Relaxed structures: TiSnS2Se2

One point defect at a time was put into TiSnS2Se2: S vacancy (site 3 of 4); Ti vacancy (site 2 of 2). The perfect cell has 48 atoms. Its lattice was held, and the atoms relaxed.

A neutral S vacancy (site 3 of 4) in TiSnS2Se2 (P3m1), 48-atom cell, relaxed in r2SCAN+D3(BJ) (our DFT code):
{"group": "P3m1", "cell": {"a": 7.242, "c": 24.121}, "sites": [["S", "1a", 0, 0, 0.8857], ["S", "1b", "1/3", "2/3", 0.4927], ["S", "1c", "2/3", "1/3", 0.1286], ["S", "3d", 0.167, 0.334, 0.1281], ["S", "3d", 0.3386, 0.1693, 0.4945], ["S", "3d", 0.5, 0.0001, 0.8857], ["S", "3d", 0.5006, 0.0013, 0.3695], ["Se", "1b", "1/3", "2/3", 0.0015], ["Se", "1b", "1/3", "2/3", 0.244], ["Se", "1b", "1/3", "2/3", 0.7599], ["Se", "1c", "2/3", "1/3", 0.6242], ["Se", "3d", 0.1667, 0.3335, 0.6241], ["Se", "3d", 0.332, 0.166, 0.2441], ["Se", "3d", 0.333, 0.1665, 0.7599], ["Se", "3d", 0.3332, 0.1666, 0.0015], ["Sn", "1a", 0, 0, 0.6919], ["Sn", "1c", "2/3", "1/3", 0.4309], ["Sn", "3d", 0.1672, 0.3343, 0.4328], ["Sn", "3d", 0.5, 0.0001, 0.6921], ["Ti", "1a", 0, 0, 0.1799], ["Ti", "1c", "2/3", "1/3", 0.9381], ["Ti", "3d", 0.1667, 0.3334, 0.9379], ["Ti", "3d", 0.5001, 0.0001, 0.1806]]}

A neutral S vacancy (site 3 of 4) in TiSnS2Se2 (P3m1), 48-atom cell, relaxed in rVV10 (our DFT code):
{"group": "P3m1", "cell": {"a": 7.37, "c": 24.01}, "sites": [["S", "1a", 0, 0, 0.8859], ["S", "1b", "1/3", "2/3", 0.4943], ["S", "1c", "2/3", "1/3", 0.1297], ["S", "3d", 0.1659, 0.3319, 0.1283], ["S", "3d", 0.3397, 0.1698, 0.496], ["S", "3d", 0.5009, 0.0018, 0.8851], ["S", "3d", 0.501, 0.0021, 0.367], ["Se", "1b", "1/3", "2/3", 0.0023], ["Se", "1b", "1/3", "2/3", 0.2455], ["Se", "1b", "1/3", "2/3", 0.7611], ["Se", "1c", "2/3", "1/3", 0.621], ["Se", "3d", 0.1666, 0.3332, 0.621], ["Se", "3d", 0.3302, 0.1651, 0.0027], ["Se", "3d", 0.3328, 0.1664, 0.7614], ["Se", "3d", 0.3361, 0.1681, 0.246], ["Sn", "1a", 0, 0, 0.6911], ["Sn", "1c", "2/3", "1/3", 0.4303], ["Sn", "3d", 0.168, 0.336, 0.4327], ["Sn", "3d", 0.5001, 0.0002, 0.6912], ["Ti", "1a", 0, 0, 0.1896], ["Ti", "1c", "2/3", "1/3", 0.9449], ["Ti", "3d", 0.0086, 0.5043, 0.1781], ["Ti", "3d", 0.1704, 0.3407, 0.9351]]}

A neutral S vacancy (site 3 of 4) in TiSnS2Se2 (P3m1), 48-atom cell, relaxed in LDA (CP2K):
{"group": "P3m1", "cell": {"a": 7.13, "c": 23.3}, "sites": [["S", "1a", 0, 0, 0.8835], ["S", "1b", "1/3", "2/3", 0.495], ["S", "1c", "2/3", "1/3", 0.1267], ["S", "3d", 0, 0.5, 0.8834], ["S", "3d", 0.167, 0.334, 0.1265], ["S", "3d", 0.3381, 0.1691, 0.4971], ["S", "3d", 0.5008, 0.0017, 0.3666], ["Se", "1b", "1/3", "2/3", 0.0036], ["Se", "1b", "1/3", "2/3", 0.2465], ["Se", "1b", "1/3", "2/3", 0.7625], ["Se", "1c", "2/3", "1/3", 0.6217], ["Se", "3d", 0.1668, 0.3337, 0.6217], ["Se", "3d", 0.3321, 0.1661, 0.2466], ["Se", "3d", 0.3328, 0.1664, 0.7625], ["Se", "3d", 0.3335, 0.1667, 0.0035], ["Sn", "1a", 0, 0, 0.6918], ["Sn", "1c", "2/3", "1/3", 0.4308], ["Sn", "3d", 0.167, 0.3341, 0.4327], ["Sn", "3d", 0.5001, 0.0001, 0.6921], ["Ti", "1a", 0, 0, 0.1797], ["Ti", "1c", "2/3", "1/3", 0.9373], ["Ti", "3d", 0.1667, 0.3335, 0.9371], ["Ti", "3d", 0.5004, 0.0007, 0.1805]]}

A neutral Ti vacancy (site 2 of 2) in TiSnS2Se2 (P3m1), 48-atom cell, relaxed in r2SCAN+D3(BJ) (our DFT code) (doubtful: the cell, or its vacuum, may be too small for this result):
{"group": "P3m1", "cell": {"a": 7.242, "c": 24.121}, "sites": [["S", "1a", 0, 0, 0.3742], ["S", "1a", 0, 0, 0.8845], ["S", "1b", "1/3", "2/3", 0.4974], ["S", "1c", "2/3", "1/3", 0.1214], ["S", "3d", 0.0011, 0.5006, 0.375], ["S", "3d", 0.1636, 0.3271, 0.1282], ["S", "3d", 0.3331, 0.1666, 0.497], ["S", "3d", 0.5001, 0.0003, 0.8845], ["Se", "1b", "1/3", "2/3", 0.0004], ["Se", "1b", "1/3", "2/3", 0.2396], ["Se", "1b", "1/3", "2/3", 0.7604], ["Se", "1c", "2/3", "1/3", 0.6247], ["Se", "3d", 0.1666, 0.3333, 0.6247], ["Se", "3d", 0.3326, 0.1663, 0.0002], ["Se", "3d", 0.3334, 0.1667, 0.7604], ["Se", "3d", 0.424, 0.212, 0.2459], ["Sn", "1a", 0, 0, 0.6926], ["Sn", "1c", "2/3", "1/3", 0.4359], ["Sn", "3d", 0.1668, 0.3335, 0.4361], ["Sn", "3d", 0.5, 0, 0.6926], ["Ti", "1c", "2/3", "1/3", 0.9372], ["Ti", "3d", 0.0145, 0.5073, 0.1693], ["Ti", "3d", 0.1669, 0.3338, 0.9367]]}

A neutral Ti vacancy (site 2 of 2) in TiSnS2Se2 (P3m1), 48-atom cell, relaxed in rVV10 (our DFT code) (doubtful: the cell, or its vacuum, may be too small for this result):
{"group": "P3m1", "cell": {"a": 7.37, "c": 24.01}, "sites": [["S", "1a", 0, 0, 0.3717], ["S", "1a", 0, 0, 0.8844], ["S", "1b", "1/3", "2/3", 0.4988], ["S", "1c", "2/3", "1/3", 0.1214], ["S", "3d", 0.0016, 0.5008, 0.3729], ["S", "3d", 0.1643, 0.3285, 0.1287], ["S", "3d", 0.3331, 0.1666, 0.4983], ["S", "3d", 0.5001, 0.0002, 0.8845], ["Se", "1b", "1/3", "2/3", 0.0018], ["Se", "1b", "1/3", "2/3", 0.2418], ["Se", "1b", "1/3", "2/3", 0.7619], ["Se", "1c", "2/3", "1/3", 0.6218], ["Se", "3d", 0.1666, 0.3332, 0.6219], ["Se", "3d", 0.3325, 0.1662, 0.0017], ["Se", "3d", 0.3334, 0.1667, 0.7619], ["Se", "3d", 0.4197, 0.2099, 0.2473], ["Sn", "1a", 0, 0, 0.6919], ["Sn", "1c", "2/3", "1/3", 0.4352], ["Sn", "3d", 0, 0.5, 0.6919], ["Sn", "3d", 0.1668, 0.3336, 0.4355], ["Ti", "1c", "2/3", "1/3", 0.9366], ["Ti", "3d", 0.0135, 0.5067, 0.1699], ["Ti", "3d", 0.1667, 0.3334, 0.9366]]}

A neutral Ti vacancy (site 2 of 2) in TiSnS2Se2 (P3m1), 48-atom cell, relaxed in LDA (CP2K) (doubtful: the cell, or its vacuum, may be too small for this result):
{"group": "P3m1", "cell": {"a": 7.13, "c": 23.3}, "sites": [["S", "1a", 0, 0, 0.3709], ["S", "1a", 0, 0, 0.8828], ["S", "1b", "1/3", "2/3", 0.4994], ["S", "1c", "2/3", "1/3", 0.1198], ["S", "3d", 0.0016, 0.5008, 0.3716], ["S", "3d", 0.1621, 0.3241, 0.1276], ["S", "3d", 0.3333, 0.1667, 0.4988], ["S", "3d", 0.5004, 0.0007, 0.8829], ["Se", "1b", "1/3", "2/3", 0.003], ["Se", "1b", "1/3", "2/3", 0.2422], ["Se", "1b", "1/3", "2/3", 0.7631], ["Se", "1c", "2/3", "1/3", 0.6224], ["Se", "3d", 0.1666, 0.3332, 0.6225], ["Se", "3d", 0.3319, 0.1659, 0.0028], ["Se", "3d", 0.3334, 0.1667, 0.7631], ["Se", "3d", 0.4186, 0.2093, 0.2473], ["Sn", "1a", 0, 0, 0.6927], ["Sn", "1c", "2/3", "1/3", 0.4347], ["Sn", "3d", 0.1668, 0.3337, 0.4352], ["Sn", "3d", 0.5, 0, 0.6927], ["Ti", "1c", "2/3", "1/3", 0.9373], ["Ti", "3d", 0.0129, 0.5064, 0.17], ["Ti", "3d", 0.1672, 0.3345, 0.9363]]}
